Crystal record: In2Ge2ScGaS6 (C2)

This crystal was derived from InGeGaTe3 (Imm2; itself made from InTe by substitution) by replacing 50% of the Ga by Sc in an ordered pattern, then replacing Te by S. Relaxed with PBEsol (GPAW) in place of PBEsol (our DFT code), this cell has proportions that differ by 4%, so its geometry is uncertain.

We optimised the atoms and lattice with plane-wave r2SCAN in our DFT code, keeping the symmetry. For comparison we relaxed it with the hybrid HSE06 (our DFT code) and PBEsol (our DFT code).

Computing times, on virtual CPUs of a shared AMD EPYC server
Method | k-points | One run
r2SCAN (our DFT code) | 5×5×4 | 2.1 min on 1 CPU
PBEsol (our DFT code) | 5×5×4 | 65 s on 1 CPU
revTPSS (VASP) | 5×5×4 | not given
TM (VASP) | 5×5×4 | not given
HSE06 (our DFT code) | 5×5×4 | 95 s on 4 CPUs
One run is the wall time to compute the 12-atom cell from scratch, at fixed geometry with those k-points, plus any analysis of its bands, orbitals and charges, which differs between methods.

The formation energy's elemental references include the S8 molecule.

The crystal is monoclinic (C2). Its primitive cell in extended XYZ format, in Å:
12
Lattice="-2.2681 -2.8923 -5.6669 2.2681 2.8923 -5.6669 3.861 -5.3004 0" pbc="T T T"
Sc 1.93 -2.65 -1.833
Ga 0 0 -7.591
Ge 0 0 -0.129
Ge 1.93 -2.65 -5.552
In 0 0 -3.774
In 1.93 -2.65 -9.351
S 1.72 -5.401 -5.777
S 2.141 0.101 -5.777
S 3.645 -2.778 -3.825
S 0.216 -2.523 -3.825
S 4.385 -2.324 -7.451
S -0.524 -2.977 -7.451

At 0 K, r2SCAN finds it unstable, with imaginary vibration at the zone centre (down to 142i cm⁻¹).

Property | Method and value
Band gap (eV) | r2SCAN gives 0.47, HSE06 gives 1.07, PBEsol gives 0.00
Formation energy (eV/atom) | r2SCAN gives −0.711, HSE06 gives −0.659, PBEsol gives −0.656
Volume per atom (Å³) | r2SCAN gives 21.90, HSE06 gives 22.12, PBEsol gives 20.66
Harmonic-mean electron mass (m_e) | r2SCAN gives 0.550
Harmonic-mean hole mass (m_e) | r2SCAN gives 0.48, HSE06 gives 0.46
Highest TO phonon at Γ (cm⁻¹) | r2SCAN gives 287, HSE06 gives 309, PBEsol gives 273

In r2SCAN the conduction edge is mainly In s and Sc d.